Relaxed structures: Ti2InAl

Films of Ti2InAl with (110) faces were cut to different thicknesses. Each has the bulk's composition, and bare surfaces. The in-plane lattice was held at the bulk's, and all atoms relaxed.

The (110) surface of Ti2InAl (P4/mmm), 4.1 Å film, relaxed in r2SCAN (VASP):
8
Lattice="8.3468 0 0 0 4.096 0 0 0 15.0344" pbc="T T F"
In 0 0 6.35
Al 4.173 0 6.614
Ti 2.156 2.048 6.578
Ti 6.191 2.048 6.578
Al 4.173 2.048 8.42
Ti 2.156 0 8.456
Ti 6.191 0 8.456
In 0 2.048 8.684

The (110) surface of Ti2InAl (P4/mmm), 4.1 Å film, relaxed in PBEsol (VASP):
8
Lattice="8.2558 0 0 0 4.0688 0 0 0 15.0344" pbc="T T F"
In 0 0 6.347
Al 4.128 0 6.602
Ti 2.123 2.034 6.59
Ti 6.133 2.034 6.59
Ti 2.123 0 8.444
Ti 6.133 0 8.444
Al 4.128 2.034 8.433
In 0 2.034 8.688

The (110) surface of Ti2InAl (P4/mmm), 6.1 Å film, relaxed in r2SCAN (VASP):
12
Lattice="8.3468 0 0 0 4.096 0 0 0 17.0688" pbc="T T F"
In 0 0 6.298
Al 4.173 0 6.55
Ti 2.205 2.048 6.57
Ti 6.142 2.048 6.57
Ti 2.243 0 8.534
Ti 6.104 0 8.534
In 0 2.048 8.534
Al 4.173 2.048 8.534
Al 4.173 0 10.519
Ti 2.205 2.048 10.499
Ti 6.142 2.048 10.499
In 0 0 10.771

The (110) surface of Ti2InAl (P4/mmm), 6.1 Å film, relaxed in PBEsol (VASP):
12
Lattice="8.2558 0 0 0 4.0688 0 0 0 17.0688" pbc="T T F"
In 0 0 6.312
Al 4.128 0 6.55
Ti 2.169 2.034 6.596
Ti 6.087 2.034 6.596
Ti 2.206 0 8.534
Ti 6.049 0 8.534
In 0 2.034 8.534
Al 4.128 2.034 8.534
Al 4.128 0 10.519
Ti 2.169 2.034 10.473
Ti 6.087 2.034 10.473
In 0 0 10.757

The (110) surface of Ti2InAl (P4/mmm), 8.1 Å film, relaxed in r2SCAN (VASP):
16
Lattice="8.3468 0 0 0 4.096 0 0 0 19.1032" pbc="T T F"
In 0 0 6.278
Al 4.173 0 6.559
Ti 2.226 2.048 6.579
Ti 6.121 2.048 6.579
Ti 2.239 0 8.548
Ti 6.108 0 8.548
In 0 2.048 8.468
Al 4.173 2.048 8.521
In 0 0 10.635
Al 4.173 0 10.583
Ti 2.239 2.048 10.556
Ti 6.108 2.048 10.556
Ti 2.226 0 12.524
Ti 6.121 0 12.524
Al 4.173 2.048 12.544
In 0 2.048 12.825

The (110) surface of Ti2InAl (P4/mmm), 8.1 Å film, relaxed in PBEsol (VASP):
16
Lattice="8.2558 0 0 0 4.0688 0 0 0 19.1032" pbc="T T F"
In 0 0 6.299
Al 4.128 0 6.561
Ti 2.188 2.034 6.612
Ti 6.068 2.034 6.612
In 0 2.034 8.486
Al 4.128 2.034 8.529
Ti 2.202 0 8.557
Ti 6.054 0 8.557
Ti 2.202 2.034 10.546
Ti 6.054 2.034 10.546
In 0 0 10.618
Al 4.128 0 10.574
Ti 2.188 0 12.491
Ti 6.068 0 12.491
Al 4.128 2.034 12.542
In 0 2.034 12.804
